Relaxed structures: Cs2HgGeCl6

A uniaxial stress strained Cs2HgGeCl6 along [001]. Positive strain is tensile. Indices refer to the conventional cell of the ordered crystal (Amm2). On the tetragonal axes of the simpler crystal in which Cl and Ge aren't told apart, [001] is of the type <110>. The atoms and the rest of the lattice relaxed, so that the only stress is the imposed one.

Cs2HgGeCl6 (Amm2), -0.75% uniaxial strain along [001], relaxed in PBEsol:
{"group": "Amm2", "cell": {"a": 10.477, "b": 7.497, "c": 7.447}, "sites": [["Cl", "4c", 0.2525, 0, 0.5109], ["Cl", "4d", 0, 0.2496, 0.7554], ["Cl", "4e", 0.5, 0.2345, 0.273], ["Cs", "4c", 0.2448, 0, 0.0069], ["Ge", "2b", 0.5, 0, 0.4917], ["Hg", "2a", 0, 0, 0.5039]]}

Cs2HgGeCl6 (Amm2), +0.75% uniaxial strain along [001], relaxed in PBEsol:
{"group": "Amm2", "cell": {"a": 10.446, "b": 7.457, "c": 7.56}, "sites": [["Cl", "4c", 0.2518, 0, 0.5115], ["Cl", "4d", 0, 0.2496, 0.7551], ["Cl", "4e", 0.5, 0.2349, 0.2746], ["Cs", "4c", 0.2438, 0, 0.0064], ["Ge", "2b", 0.5, 0, 0.4895], ["Hg", "2a", 0, 0, 0.5034]]}

Cs2HgGeCl6 (Amm2), +1.5% uniaxial strain along [001], relaxed in PBEsol:
{"group": "Amm2", "cell": {"a": 10.43, "b": 7.439, "c": 7.616}, "sites": [["Cl", "4c", 0.2514, 0, 0.5119], ["Cl", "4d", 0, 0.2497, 0.7549], ["Cl", "4e", 0.5, 0.235, 0.2754], ["Cs", "4c", 0.2433, 0, 0.006], ["Ge", "2b", 0.5, 0, 0.4884], ["Hg", "2a", 0, 0, 0.5031]]}

Cs2HgGeCl6 (Amm2), +1.5% uniaxial strain along [001], other dimensions held, relaxed in PBEsol:
{"group": "Amm2", "cell": {"a": 10.462, "b": 7.475, "c": 7.616}, "sites": [["Cl", "4c", 0.2511, 0, 0.5118], ["Cl", "4d", 0, 0.2498, 0.7549], ["Cl", "4e", 0.5, 0.2337, 0.2758], ["Cs", "4c", 0.2428, 0, 0.0059], ["Ge", "2b", 0.5, 0, 0.4881], ["Hg", "2a", 0, 0, 0.5031]]}
